Tetragonal Fe5Rh4Cu from first principles

Fe5Rh4Cu was modelled from Fe5Rh4Co (P4/m; itself made from FeRh by substitution) by replacing Co by Cu.

How was it computed?
Structure relaxed by PBE in the program Quantum ESPRESSO. Also run on that structure: SCAN (VASP). Relaxed separately: the machine-learned potential MACE-MPA-0.

Computing times, on virtual CPUs of a shared server
Method | k-points | One run
PBE (Quantum ESPRESSO) | 5×5×11 | 4.8 min on 16 CPUs
SCAN (VASP) | 5×5×11 | not given
MACE-MPA-0 | n/a | under 1 s on 1 CPU
One run is the wall time to compute the 10-atom cell from scratch, at fixed geometry with those k-points, plus any analysis of its bands, orbitals and charges, which differs between methods.

The density of states is a broadened average over interpolated bands, and can be 20% or more from the value at the Fermi level itself. The spins were started parallel, and another order may lie lower.

Where are the atoms?
The crystal is tetragonal (P4/m). Its primitive cell in extended XYZ format, in Å:
10
Lattice="6.6624 0 0 0 6.6624 0 0 0 3.0036" pbc="T T T"
Fe 1.382 2.671 0
Fe 2.671 5.28 0
Fe 3.991 1.382 0
Fe 5.28 3.991 0
Fe 0 0 0
Cu 3.331 3.331 1.502
Rh 0.661 4.648 1.502
Rh 2.014 0.661 1.502
Rh 4.648 6.002 1.502
Rh 6.002 2.014 1.502

What is known of its stability?
At 0 K, MACE-MPA-0 finds no imaginary vibration in a supercell of 20 atoms.

What does the calculation predict?
Property | Method and value
Formation energy (eV/atom) | PBE gives 0.000, MACE-MPA-0 gives 0.013
Spin moment per atom (μB) | PBE gives 1.96, SCAN gives 2.02
Volume per atom (Å³) | PBE gives 13.33, MACE-MPA-0 gives 13.47
Bulk modulus (GPa) | MACE-MPA-0 gives 185
Density of states at E_F (states/eV per atom) | PBE gives 0.94, SCAN gives 0.78

It has no band gap in PBE, and the states at the Fermi level are mainly Fe d.